Relaxed structures: ZrTiAs2Br2

Sheets with different numbers of (100) layers were taken from layered ZrTiAs2Br2, stacked as in the bulk. Indices refer to the conventional cell of the ordered crystal (P2/m). Each sheet stands free in vacuum, and its atoms and in-plane lattice relaxed.

A sheet of ZrTiAs2Br2 (P2/m), 1 layer, relaxed in PBE+D3(BJ) (GPAW):
6
Lattice="3.5203 0 0 0 6.3595 0 0 0 16.3329" pbc="T T F"
Br 0 4.219 6.468
As 1.76 1.23 6.584
Zr 0 0 8.166
Ti 1.76 3.18 8.166
As 1.76 5.13 9.749
Br 0 2.141 9.865

A sheet of ZrTiAs2Br2 (P2/m), 2 layers, relaxed in PBE+D3(BJ) (GPAW):
12
Lattice="3.5147 0 0 0 6.3381 0 0 0 22.4492" pbc="T T F"
Br 0 4.2 6.435
As 1.757 1.228 6.541
Ti 1.757 3.165 8.141
Zr 0 6.335 8.125
As 1.757 5.139 9.729
Br 0 2.122 9.811
Br 0 4.035 12.638
As 1.757 1.018 12.72
Ti 1.757 2.991 14.308
Zr 0 6.159 14.324
As 1.757 4.928 15.908
Br 0 1.956 16.014
